Relaxed structures: TiNbAl6

In TiNbAl6, every Ti atom was replaced by Zr or Mo. Each began in the structure of TiNbAl6, and the atoms and the lattice relaxed within its symmetry.

TiNbAl6 (Cmmm), relaxed in LDA (VASP):
{"group": "Cmmm", "cell": {"a": 5.361, "b": 8.532, "c": 5.362}, "sites": [["Al", "2b", 0, 0.5, 0], ["Al", "2d", 0, 0, 0.5], ["Al", "8m", 0.25, 0.25, 0.2486], ["Nb", "2c", 0, 0.5, 0.5], ["Ti", "2a", 0, 0, 0]]}

TiNbAl6 (Cmmm), relaxed in r2SCAN-L (VASP):
{"group": "Cmmm", "cell": {"a": 5.395, "b": 8.56, "c": 5.398}, "sites": [["Al", "2b", 0, 0.5, 0], ["Al", "2d", 0, 0, 0.5], ["Al", "8m", 0.25, 0.25, 0.2489], ["Nb", "2c", 0, 0.5, 0.5], ["Ti", "2a", 0, 0, 0]]}

TiNbAl6 (Cmmm), relaxed in LAK (VASP):
{"group": "Cmmm", "cell": {"a": 5.437, "b": 8.63, "c": 5.435}, "sites": [["Al", "2b", 0, 0.5, 0], ["Al", "2d", 0, 0, 0.5], ["Al", "8m", 0.25, 0.25, 0.2486], ["Nb", "2c", 0, 0.5, 0.5], ["Ti", "2a", 0, 0, 0]]}

ZrNbAl6 (Cmmm), relaxed in PBEsol (our DFT code):
{"group": "Cmmm", "cell": {"a": 5.471, "b": 8.766, "c": 5.48}, "sites": [["Al", "2b", 0, 0.5, 0], ["Al", "2d", 0, 0, 0.5], ["Al", "8m", 0.25, 0.25, 0.2523], ["Nb", "2c", 0, 0.5, 0.5], ["Zr", "2a", 0, 0, 0]]}

ZrNbAl6 (Cmmm), relaxed in LDA (VASP):
{"group": "Cmmm", "cell": {"a": 5.436, "b": 8.724, "c": 5.445}, "sites": [["Al", "2b", 0, 0.5, 0], ["Al", "2d", 0, 0, 0.5], ["Al", "8m", 0.25, 0.25, 0.2522], ["Nb", "2c", 0, 0.5, 0.5], ["Zr", "2a", 0, 0, 0]]}

ZrNbAl6 (Cmmm), relaxed in r2SCAN-L (VASP):
{"group": "Cmmm", "cell": {"a": 5.473, "b": 8.76, "c": 5.482}, "sites": [["Al", "2b", 0, 0.5, 0], ["Al", "2d", 0, 0, 0.5], ["Al", "8m", 0.25, 0.25, 0.2519], ["Nb", "2c", 0, 0.5, 0.5], ["Zr", "2a", 0, 0, 0]]}

ZrNbAl6 (Cmmm), relaxed in LAK (VASP):
{"group": "Cmmm", "cell": {"a": 5.514, "b": 8.837, "c": 5.526}, "sites": [["Al", "2b", 0, 0.5, 0], ["Al", "2d", 0, 0, 0.5], ["Al", "8m", 0.25, 0.25, 0.2524], ["Nb", "2c", 0, 0.5, 0.5], ["Zr", "2a", 0, 0, 0]]}

MoNbAl6 (Cmmm), relaxed in LDA (VASP):
{"group": "Cmmm", "cell": {"a": 5.337, "b": 8.404, "c": 5.341}, "sites": [["Al", "2b", 0, 0.5, 0], ["Al", "2d", 0, 0, 0.5], ["Al", "8m", 0.25, 0.25, 0.2491], ["Mo", "2a", 0, 0, 0], ["Nb", "2c", 0, 0.5, 0.5]]}

MoNbAl6 (Cmmm), relaxed in r2SCAN-L (VASP):
{"group": "Cmmm", "cell": {"a": 5.37, "b": 8.437, "c": 5.376}, "sites": [["Al", "2b", 0, 0.5, 0], ["Al", "2d", 0, 0, 0.5], ["Al", "8m", 0.25, 0.25, 0.2493], ["Mo", "2a", 0, 0, 0], ["Nb", "2c", 0, 0.5, 0.5]]}

MoNbAl6 (Cmmm), relaxed in LAK (VASP):
{"group": "Cmmm", "cell": {"a": 5.408, "b": 8.497, "c": 5.411}, "sites": [["Al", "2b", 0, 0.5, 0], ["Al", "2d", 0, 0, 0.5], ["Al", "8m", 0.25, 0.25, 0.249], ["Mo", "2a", 0, 0, 0], ["Nb", "2c", 0, 0.5, 0.5]]}
